Computed properties of LuRh2Ni (P4/mmm)

This crystal was modelled from YPt2Ni (P4/mmm) by replacing Y by Lu, then replacing Pt by Rh.

The geometry is from PBEsol (GPAW, 650 eV cutoff) under symmetry constraints. Single-point runs followed with mTASK (VASP). Values from the machine-learned potential PET-OMat-S and r2SCAN (VASP) follow a separate relaxation.

Computing times, on virtual CPUs of a shared Intel Xeon server
Method | k-points | One run
PBEsol (GPAW) | 9×9×9 | 59 s on 4 CPUs
mTASK (VASP) | 9×9×9 | not given
r2SCAN (VASP) | 9×9×9 | not given
PET-OMat-S | n/a | under 1 s on 1 CPU
PBEsol+DMFT (w2dynamics) | 14×14×14 | not given
One run is the wall time to compute the 4-atom cell from scratch, at fixed geometry with those k-points, plus any analysis of its bands, orbitals and charges, which differs between methods. DMFT's k-points and times are for primitive cells, which can have fewer atoms, and one run covers its bands and all the iterations of its loop.

The properties listed below are for a state with no moment on Ni. The Fermi velocity is from interpolated bands, which at times puts it 10 to 20% too low. mTASK is a more strongly nonlocal form of the meta-GGA TASK, made for the gaps of low-dimensional materials. The density of states is a broadened average over interpolated bands, and can be 20% or more from the value at the Fermi level itself.

The crystal is tetragonal (P4/mmm). Its primitive cell in POSCAR format:
LuRh2Ni
1.0
3.9303 0 0
0 3.9303 0
0 0 3.8343
Ni Lu Rh
1 1 2
Direct
0.5 0.5 0
0 0 0
0 0.5 0.5
0.5 0 0.5

Property | Method and value
Formation energy (eV/atom) | PBEsol gives −0.431, PET-OMat-S gives −0.501, r2SCAN gives −0.473
Volume per atom (Å³) | PBEsol gives 14.81, PET-OMat-S gives 15.24, r2SCAN gives 15.06
Bulk modulus (GPa) | PET-OMat-S gives 155
Density of states at E_F (states/eV per atom) | PBEsol gives 1.23, mTASK gives 1.03, r2SCAN gives 1.12
Mean Fermi velocity (10⁵ m/s) | PBEsol gives 3.1, mTASK gives 3.6, r2SCAN gives 3.3

It has no band gap in PBEsol, and the states at the Fermi level are mainly Rh d and Ni d. Dynamical mean-field theory (PBEsol+DMFT in w2dynamics; U = 8.5 eV and J = 0.93 eV on Ni d; U = 4.5 eV and J = 0.67 eV on Rh d; no 4f states) describes the paramagnet at 600 K. Such results depend on U and J. The paramagnet is a Fermi liquid. It has a mass enhancement of 1.4 and no large unscreened d moment.

At 0 K, PET-OMat-S finds no imaginary vibration in a supercell of 32 atoms.